Relaxed structures: PtSTe

The amount of Sb in PtSTe was varied, by putting it in place of one S atom in cells of 27, 18 and 12 atoms. In each cell the atoms and the lattice relaxed.

PtSTe (P3m1), relaxed in LDA (SIESTA):
{"group": "P3m1", "cell": {"a": 3.814, "c": 4.731}, "sites": [["Pt", "1b", "1/3", "2/3", 0.9767], ["S", "1a", 0, 0, 0.7389], ["Te", "1c", "2/3", "1/3", 0.2844]]}

Sb substituting for S in PtSTe (P3m1), 11.1% Sb, relaxed in PBE+D3(BJ) (VASP):
{"group": "R3m", "cell": {"a": 11.568, "c": 14.46}, "sites": [["Pt", "9b", 0.1039, 0.552, 0.3383], ["Pt", "9b", 0.111, 0.222, 0.0054], ["Pt", "9b", 0.111, 0.222, 0.3401], ["S", "3a", 0, 0, 0.0862], ["S", "3a", 0, 0, 0.4197], ["S", "18c", 0.0005, 0.3321, 0.0859], ["Sb", "3a", 0, 0, 0.76], ["Te", "9b", 0.2169, 0.1084, 0.9051], ["Te", "9b", 0.2214, 0.1107, 0.5761], ["Te", "9b", 0.2214, 0.1107, 0.2413]]}

Sb substituting for S in PtSTe (P3m1), 11.1% Sb, relaxed in LDA (SIESTA):
{"group": "R3m", "cell": {"a": 11.493, "c": 14.49}, "sites": [["Pt", "9b", 0.1031, 0.5515, 0.3398], ["Pt", "9b", 0.1109, 0.2217, 0.0065], ["Pt", "9b", 0.111, 0.222, 0.3417], ["S", "3a", 0, 0, 0.0849], ["S", "3a", 0, 0, 0.4192], ["S", "18c", 0.0008, 0.3321, 0.0854], ["Sb", "3a", 0, 0, 0.7606], ["Te", "9b", 0.2177, 0.1089, 0.904], ["Te", "9b", 0.2213, 0.1106, 0.5753], ["Te", "9b", 0.2213, 0.1107, 0.2403]]}

Sb substituting for S in PtSTe (P3m1), 16.7% Sb, relaxed in PBE+D3(BJ) (VASP):
{"group": "P31m", "cell": {"a": 6.698, "c": 9.653}, "sites": [["Pt", "3c", 0, 0.6555, 0.5037], ["Pt", "3c", 0, 0.6673, 0.0127], ["S", "1a", 0, 0, 0.1317], ["S", "2b", "1/3", "2/3", 0.1302], ["S", "2b", "1/3", "2/3", 0.625], ["Sb", "1a", 0, 0, 0.6391], ["Te", "3c", 0, 0.3215, 0.3564], ["Te", "3c", 0, 0.332, 0.8669]]}

Sb substituting for S in PtSTe (P3m1), 16.7% Sb, relaxed in LDA (SIESTA):
{"group": "P31m", "cell": {"a": 6.656, "c": 9.677}, "sites": [["Pt", "3c", 0, 0.3323, 0.9845], ["Pt", "3c", 0, 0.3455, 0.4952], ["S", "1a", 0, 0, 0.8686], ["S", "2b", "1/3", "2/3", 0.3772], ["S", "2b", "1/3", "2/3", 0.8697], ["Sb", "1a", 0, 0, 0.3602], ["Te", "3c", 0, 0.667, 0.1337], ["Te", "3c", 0, 0.6785, 0.6457]]}

Sb substituting for S in PtSTe (P3m1), 25% Sb, relaxed in PBE+D3(BJ) (VASP):
12
Lattice="-1.9519 -3.3564 -4.9184 1.9308 3.3686 -4.9184 7.7369 0.0164 0.0157" pbc="T T T"
Sb 7.714 0.03 -6.3
S 3.864 -0.011 -6.133
Pt 1.989 -1.148 -5.001
Pt 5.726 -1.134 -4.962
Pt 3.87 2.249 -5.022
Pt 7.728 2.333 -4.962
Te -0.012 -2.228 -3.639
Te 1.924 1.124 -3.639
Te 5.804 1.132 -3.598
Te 3.844 -2.22 -3.379
S 3.893 0.016 -1.214
S 7.708 0.033 -1.224

Sb substituting for S in PtSTe (P3m1), 25% Sb, relaxed in r2SCAN+rVV10 (VASP):
12
Lattice="-1.9335 -3.3624 -5.1392 1.9452 3.3557 -5.1392 7.7295 0.0161 -0.0094" pbc="T T T"
Sb 7.699 0.034 -6.585
S 3.866 -0.029 -6.358
Pt 1.993 -1.151 -5.224
Pt 5.743 -1.143 -5.204
Pt 3.881 2.238 -5.241
Pt 7.74 2.316 -5.204
Te 0.008 -2.233 -3.87
Te 1.938 1.11 -3.87
Te 5.824 1.116 -3.856
Te 3.883 -2.242 -3.582
S 3.892 0.029 -1.219
S 7.699 0.034 -1.244

Sb substituting for S in PtSTe (P3m1), 25% Sb, relaxed in LDA (SIESTA):
12
Lattice="-1.943 -3.3307 -4.9351 1.9129 3.348 -4.9351 7.6874 0.0142 0.0229" pbc="T T T"
Sb 7.663 0.028 -6.321
S 3.84 -0.009 -6.143
Pt 3.839 2.236 -5.055
Pt 1.984 -1.145 -5.041
Pt 5.676 -1.13 -4.988
Pt 7.673 2.328 -4.988
Te -0.012 -2.205 -3.64
Te 1.904 1.113 -3.64
Te 5.758 1.128 -3.589
Te 3.807 -2.198 -3.372
S 3.871 0.01 -1.208
S 7.66 0.03 -1.205
